Computed properties of Y3CdN (P4/mmm)

Y3CdN was built from La3ZnN (P4/mmm) by replacing La by Y, then replacing Zn by Cd.

Method
r2SCAN: meta-GGA DFT (VASP), gave the structure
HSE06: hybrid DFT (VASP), at the r2SCAN geometry
PBEsol: plane-wave DFT (VASP), relaxed for itself
PET-OMat-S: machine-learned potential, relaxed for itself

Computing times, on virtual CPUs of a shared AMD EPYC server
Method | k-points | One run
r2SCAN (VASP) | 10×10×4 | 5 min on 2 CPUs
PBEsol (VASP) | 10×10×4 | 2 min on 1 CPU
r2SCAN-L (VASP) | 10×10×4 | 33 min on 1 CPU
TPSS (VASP) | 10×10×4 | 11 min on 1 CPU
HSE06 (VASP) | 10×10×4 | 21 min on 16 CPUs
PET-OMat-S | n/a | under 1 s on 1 CPU
One run is the wall time to compute the 5-atom cell from scratch, at fixed geometry with those k-points, plus any analysis of its bands, orbitals and charges, which differs between methods. HSE06 (VASP) takes its exact exchange from every second k-point along each axis.

HSE06 tends to make a metal's bands too wide and its moments too large, so a GGA is often nearer to measurement. The density of states is a broadened average over interpolated bands, and can be 20% or more from the value at the Fermi level itself.

Structure
The crystal is tetragonal (P4/mmm). Its primitive cell in fractional coordinates:
a, b, c = 3.59, 3.59, 8.684 Å; α, β, γ = 90°, 90°, 90°
N 0.5 0.5 0
Cd 0 0 0.5
Y 0 0 0
Y 0.5 0.5 0.2723
Y 0.5 0.5 0.7277

Properties
Property | r2SCAN | HSE06 | PBEsol | PET-OMat-S
Formation energy (eV/atom) | −0.850 | n/a | −0.820 | −0.786
Volume per atom (Å³) | 22.39 | n/a | 21.57 | 22.45
Bulk modulus (GPa) | n/a | n/a | n/a | 66
Density of states within 0.4 eV of E_F (states/eV per atom) | 0.93 | 0.71 | 0.96 | n/a

It has no band gap in r2SCAN, and the states at the Fermi level are mainly Y d and Y p. It has none in HSE06 either.

Stability
At 0 K, PET-OMat-S finds no imaginary vibration in a supercell of 20 atoms.